RuCo2GeSi2 (Amm2)

This crystal was modelled from IrCo2GeSi2 (Amm2; itself made from CoSi by substitution) by replacing Ir by Ru.

How was it computed?
The geometry is from PBEsol (our DFT code, 420 eV cutoff) under symmetry constraints. Single-point runs followed with MS-PBEl (VASP). Values from the hybrid HSE06 (our DFT code) and the machine-learned potential PET-OMat-S follow a separate relaxation.

Computing times, on virtual CPUs of a shared AMD EPYC server
Method | k-points | One run
PBEsol (our DFT code) | 14×10×10 | 2.4 min on 1 CPU
MS-PBEl (VASP) | 14×10×10 | not given
r2SCAN (our DFT code) | 14×10×10 | 2.2 min on 1 CPU
HSE06 (our DFT code) | 11×8×8 | 2.5 min on 12 CPUs
RPA@PBEsol (VASP) | n/a | not given
PET-OMat-S | n/a | under 1 s on 1 CPU
One run is the wall time to compute the 6-atom cell from scratch, at fixed geometry with those k-points, plus any analysis of its bands, orbitals and charges, which differs between methods. The RPA's time for a cell covers about twenty starts of its program, on the primitive cell and several k-meshes, which count as one run.

HSE06 tends to make a metal's bands too wide and its moments too large, so a GGA is often nearer to measurement. MS-PBEl is a meta-GGA “made simple”, meant for molecules on metals. The density of states is a broadened average over interpolated bands, and can be 20% or more from the value at the Fermi level itself. Bulk RuCo2GeSi2 was computed with parallel spins. At its relaxed geometry under PBEsol, one antiparallel start ends within 15 meV per magnetic atom, so the true order is left open.

Where are the atoms?
data_RuCo2GeSi2
_symmetry_space_group_name_H-M 'Amm2'
_symmetry_Int_Tables_number 38
_cell_length_a 2.857
_cell_length_b 4.039
_cell_length_c 12.123
_cell_angle_alpha 90
_cell_angle_beta 90
_cell_angle_gamma 90
loop_
_atom_site_label
_atom_site_fract_x
_atom_site_fract_y
_atom_site_fract_z
Si1 0.5 0 0.1649
Si2 0.5 0 0.495
Co1 0 0 0.0052
Co2 0 0 0.3314
Ge1 0.5 0 0.8411
Ru1 0 0 0.6622

What is known of its stability?
At 0 K, PET-OMat-S finds almost no stiffness against one strain. The RPA's numerical error is about 5 meV per atom in a crystal with a clear gap and 15 in one without (40 in a magnetic metal), or at times three times that, so it doesn't resolve smaller differences. Its formation energies count from magnetic elements whose own energies can be 0.1 to 0.2 eV per atom off. In RPA@PBEsol (VASP), at the PBEsol geometry and so with some strain energy, this crystal's formation energy from the elements is −0.195 eV/atom.

What does the calculation predict?
Property | Method and value
Formation energy (eV/atom) | PBEsol gives −0.394, PET-OMat-S gives −0.295
Spin moment per atom (μB) | PBEsol gives 0.22, HSE06 gives 0.32, MS-PBEl gives 0.31
Volume per atom (Å³) | PBEsol gives 11.66, PET-OMat-S gives 12.09
Density of states at E_F (states/eV per atom) | PBEsol gives 0.61, HSE06 gives 0.20, MS-PBEl gives 0.23

It has no band gap in PBEsol, and the states at the Fermi level are mainly Co d. It has none in HSE06 either.